Relaxed structures: Ge3Si3N8

In Ge3Si3N8, every Ge atom was replaced by C, Zr or Hf. Each began in the structure of Ge3Si3N8, and the atoms and the lattice relaxed within its symmetry.

C3Si3N8 (Pm), relaxed in PBEsol (VASP):
{"group": "Pm", "cell": {"a": 6.924, "b": 2.669, "c": 7.065, "beta": 118.68}, "sites": [["C", "1a", 0.1966, 0, 0.7732], ["C", "1a", 0.5882, 0, 0.8369], ["C", "1b", 0.8077, 0.5, 0.2108], ["N", "1a", 0.2886, 0, 0.9977], ["N", "1a", 0.354, 0, 0.6959], ["N", "1a", 0.7076, 0, 0.7134], ["N", "1a", 0.9413, 0, 0.2575], ["N", "1b", 0.0595, 0.5, 0.6857], ["N", "1b", 0.3234, 0.5, 0.3472], ["N", "1b", 0.6423, 0.5, 0.9774], ["N", "1b", 0.6822, 0.5, 0.3274], ["Si", "1a", 0.225, 0, 0.4141], ["Si", "1b", 0.4048, 0.5, 0.1551], ["Si", "1b", 0.7789, 0.5, 0.6078]]}

Zr3Si3N8 (Pm), unstable to distortion according to a learned potential, relaxed in PBEsol (VASP):
{"group": "Pm", "cell": {"a": 8.122, "b": 3.152, "c": 8.254, "beta": 116.44}, "sites": [["N", "1a", 0.0577, 0, 0.7279], ["N", "1a", 0.2827, 0, 0.3314], ["N", "1a", 0.6894, 0, 0.3308], ["N", "1a", 0.6923, 0, 0.0124], ["N", "1b", 0.298, 0.5, 0.6351], ["N", "1b", 0.3467, 0.5, 0.9826], ["N", "1b", 0.6701, 0.5, 0.6701], ["N", "1b", 0.9727, 0.5, 0.2963], ["Si", "1a", 0.8458, 0, 0.2406], ["Si", "1b", 0.1721, 0.5, 0.7549], ["Si", "1b", 0.217, 0.5, 0.402], ["Zr", "1a", 0.416, 0, 0.1597], ["Zr", "1a", 0.7725, 0, 0.6033], ["Zr", "1b", 0.5669, 0.5, 0.8529]]}

Zr3Si3N8 (Pm), held on the lattice of Ge3Si3N8, relaxed in PBEsol (VASP):
{"group": "Pm", "cell": {"a": 7.822, "b": 2.994, "c": 7.828, "beta": 119.59}, "sites": [["N", "1a", 0.0236, 0, 0.2377], ["N", "1a", 0.298, 0, 0.0675], ["N", "1a", 0.3024, 0, 0.6527], ["N", "1a", 0.7624, 0, 0.6878], ["N", "1b", 0.367, 0.5, 0.4024], ["N", "1b", 0.638, 0.5, 0.3202], ["N", "1b", 0.6385, 0.5, 0.0015], ["N", "1b", 0.9773, 0.5, 0.5884], ["Si", "1a", 0.2606, 0, 0.4195], ["Si", "1b", 0.395, 0.5, 0.1924], ["Si", "1b", 0.7422, 0.5, 0.5635], ["Zr", "1a", 0.1254, 0, 0.7655], ["Zr", "1a", 0.5945, 0, 0.8288], ["Zr", "1b", 0.875, 0.5, 0.2722]]}
